Relaxed structures: Y4PtIn3

Films of Y4PtIn3 with (110) faces were cut to different thicknesses. Each has the bulk's composition, and bare surfaces. Indices refer to the conventional cell of the ordered crystal (P4/mmm). The in-plane lattice was held at the bulk's, and all atoms relaxed.

Y4PtIn3 (P4/mmm), relaxed in PBEsol:
{"group": "P4/mmm", "cell": {"a": 3.509, "c": 15.793}, "sites": [["In", "1d", 0.5, 0.5, 0.5], ["In", "2h", 0.5, 0.5, 0.2393], ["Pt", "1c", 0.5, 0.5, 0], ["Y", "2g", 0, 0, 0.1046], ["Y", "2g", 0, 0, 0.3685]]}

The (110) surface of Y4PtIn3 (P4/mmm), 5.0 Å film, relaxed in r2SCAN:
16
Lattice="16.3453 0 0 0 4.9716 0 0 0 15.492" pbc="T T F"
Y 6.072 2.486 6.385
Y 10.273 2.486 6.385
Y 1.71 2.486 6.455
Y 14.636 2.486 6.455
In 8.173 0 6.644
In 3.945 0 6.674
In 12.4 0 6.674
Pt 0 0 6.865
Pt 0 2.486 8.627
In 3.945 2.486 8.818
In 8.173 2.486 8.848
In 12.4 2.486 8.818
Y 1.71 0 9.037
Y 14.636 0 9.037
Y 6.072 0 9.107
Y 10.273 0 9.107

The (110) surface of Y4PtIn3 (P4/mmm), 5.0 Å film, relaxed in PBEsol:
16
Lattice="15.7905 0 0 0 4.9639 0 0 0 15.492" pbc="T T F"
Y 5.958 2.482 6.285
Y 9.833 2.482 6.285
Y 1.708 2.482 6.48
Y 14.082 2.482 6.48
In 7.895 0 6.587
In 3.94 0 6.677
In 11.85 0 6.677
Pt 0 0 6.868
Pt 0 2.482 8.624
In 3.94 2.482 8.815
In 11.85 2.482 8.815
In 7.895 2.482 8.905
Y 1.708 0 9.012
Y 14.082 0 9.012
Y 5.958 0 9.207
Y 9.833 0 9.207

The (110) surface of Y4PtIn3 (P4/mmm), 7.5 Å film, relaxed in r2SCAN:
24
Lattice="16.3453 0 0 0 4.9716 0 0 0 17.984" pbc="T T F"
In 3.967 0 6.509
In 8.173 0 6.456
In 12.378 0 6.509
Y 1.711 2.486 6.481
Y 6.046 2.486 6.466
Y 10.299 2.486 6.466
Y 14.635 2.486 6.481
Pt 0 0 6.792
Y 1.715 0 8.992
Y 6.044 0 8.992
Y 10.301 0 8.992
Y 14.63 0 8.992
Pt 0 2.486 8.992
In 3.912 2.486 8.992
In 8.173 2.486 8.992
In 12.434 2.486 8.992
Pt 0 0 11.192
In 3.967 0 11.475
In 8.173 0 11.528
In 12.378 0 11.475
Y 1.711 2.486 11.503
Y 6.046 2.486 11.517
Y 10.299 2.486 11.517
Y 14.635 2.486 11.503

The (110) surface of Y4PtIn3 (P4/mmm), 7.5 Å film, relaxed in PBEsol:
24
Lattice="15.7905 0 0 0 4.9639 0 0 0 17.984" pbc="T T F"
In 7.895 0 6.424
In 3.856 0 6.503
In 11.934 0 6.503
Y 1.666 2.482 6.493
Y 5.843 2.482 6.487
Y 9.948 2.482 6.487
Y 14.124 2.482 6.493
Pt 0 0 6.794
Y 1.686 0 8.992
Y 5.861 0 8.992
Y 9.929 0 8.992
Y 14.105 0 8.992
Pt 0 2.482 8.992
In 3.796 2.482 8.992
In 7.895 2.482 8.992
In 11.995 2.482 8.992
Pt 0 0 11.19
In 3.856 0 11.481
In 11.934 0 11.481
Y 1.666 2.482 11.491
Y 5.843 2.482 11.497
Y 9.948 2.482 11.497
Y 14.124 2.482 11.491
In 7.895 0 11.56

The (110) surface of Y4PtIn3 (P4/mmm), 10.0 Å film, relaxed in r2SCAN:
32
Lattice="16.3453 0 0 0 4.9716 0 0 0 20.476" pbc="T T F"
Y 6.087 2.486 6.404
Y 10.258 2.486 6.404
Y 1.696 2.486 6.475
Y 14.649 2.486 6.475
In 3.951 0 6.563
In 8.173 0 6.567
In 12.394 0 6.563
Pt 0 0 6.813
Pt 0 2.486 8.855
In 3.911 2.486 8.867
In 8.173 2.486 8.921
In 12.435 2.486 8.867
Y 1.7 0 9.031
Y 14.645 0 9.031
Y 6.022 0 9.064
Y 10.323 0 9.064
Y 1.7 2.486 11.445
Y 6.022 2.486 11.412
Y 10.323 2.486 11.412
Y 14.645 2.486 11.445
Pt 0 0 11.621
In 3.911 0 11.609
In 8.173 0 11.555
In 12.435 0 11.609
Pt 0 2.486 13.663
In 3.951 2.486 13.913
In 8.173 2.486 13.909
In 12.394 2.486 13.913
Y 1.696 0 14.001
Y 14.649 0 14.001
Y 6.087 0 14.072
Y 10.258 0 14.072

The (110) surface of Y4PtIn3 (P4/mmm), 10.0 Å film, relaxed in PBEsol:
32
Lattice="15.7905 0 0 0 4.9639 0 0 0 20.476" pbc="T T F"
Y 5.887 2.482 6.39
Y 9.904 2.482 6.39
In 7.895 0 6.531
Y 1.672 2.482 6.498
Y 14.118 2.482 6.498
In 3.844 0 6.561
In 11.947 0 6.561
Pt 0 0 6.828
Pt 0 2.482 8.857
In 3.804 2.482 8.89
In 7.895 2.482 8.91
In 11.986 2.482 8.89
Y 1.672 0 9.04
Y 14.119 0 9.04
Y 5.833 0 9.068
Y 9.958 0 9.068
Y 1.672 2.482 11.436
Y 5.833 2.482 11.408
Y 9.958 2.482 11.408
Y 14.119 2.482 11.436
Pt 0 0 11.619
In 3.804 0 11.586
In 7.895 0 11.566
In 11.986 0 11.586
Pt 0 2.482 13.648
In 3.844 2.482 13.915
In 7.895 2.482 13.945
In 11.947 2.482 13.915
Y 1.672 0 13.978
Y 14.118 0 13.978
Y 5.887 0 14.086
Y 9.904 0 14.086

The (110) surface of Y4PtIn3 (P4/mmm), 12.5 Å film, relaxed in r2SCAN:
40
Lattice="16.3453 0 0 0 4.9716 0 0 0 22.9679" pbc="T T F"
In 3.944 0 6.539
In 12.401 0 6.539
Y 1.716 2.486 6.481
Y 6.05 2.486 6.457
Y 10.295 2.486 6.457
Y 14.629 2.486 6.481
In 8.173 0 6.572
Pt 0 0 6.799
Pt 0 2.486 8.869
In 3.892 2.486 8.937
In 8.173 2.486 8.946
In 12.453 2.486 8.937
Y 1.697 0 9.023
Y 6.012 0 9.042
Y 10.333 0 9.042
Y 14.649 0 9.023
Pt 0 0 11.484
In 3.897 0 11.484
In 8.173 0 11.484
In 12.448 0 11.484
Y 1.695 2.486 11.484
Y 6.025 2.486 11.484
Y 10.32 2.486 11.484
Y 14.65 2.486 11.484
Y 1.697 0 13.945
Y 6.012 0 13.926
Y 10.333 0 13.926
Y 14.649 0 13.945
In 3.892 2.486 14.031
In 8.173 2.486 14.022
In 12.453 2.486 14.031
Pt 0 2.486 14.099
Pt 0 0 16.169
In 3.944 0 16.429
In 8.173 0 16.396
In 12.401 0 16.429
Y 1.716 2.486 16.487
Y 6.05 2.486 16.511
Y 10.295 2.486 16.511
Y 14.629 2.486 16.487

The (110) surface of Y4PtIn3 (P4/mmm), 12.5 Å film, relaxed in PBEsol:
40
Lattice="15.7905 0 0 0 4.9639 0 0 0 22.9679" pbc="T T F"
In 3.822 0 6.528
In 11.968 0 6.528
Y 1.678 2.482 6.489
Y 5.843 2.482 6.468
Y 9.947 2.482 6.468
Y 14.112 2.482 6.489
In 7.895 0 6.57
Pt 0 0 6.809
Pt 0 2.482 8.871
In 3.774 2.482 8.948
In 12.016 2.482 8.948
Y 1.664 0 9.032
Y 5.81 0 9.044
Y 9.981 0 9.044
Y 14.127 0 9.032
In 7.895 2.482 8.96
Pt 0 0 11.484
In 3.773 0 11.484
In 7.895 0 11.484
In 12.017 0 11.484
Y 1.66 2.482 11.484
Y 5.816 2.482 11.484
Y 9.975 2.482 11.484
Y 14.131 2.482 11.484
Y 1.664 0 13.936
Y 5.81 0 13.923
Y 9.981 0 13.923
Y 14.127 0 13.936
In 3.774 2.482 14.02
In 7.895 2.482 14.008
In 12.016 2.482 14.02
Pt 0 2.482 14.097
Pt 0 0 16.159
In 3.822 0 16.44
In 7.895 0 16.398
In 11.968 0 16.44
Y 1.678 2.482 16.479
Y 5.843 2.482 16.5
Y 9.947 2.482 16.5
Y 14.112 2.482 16.479
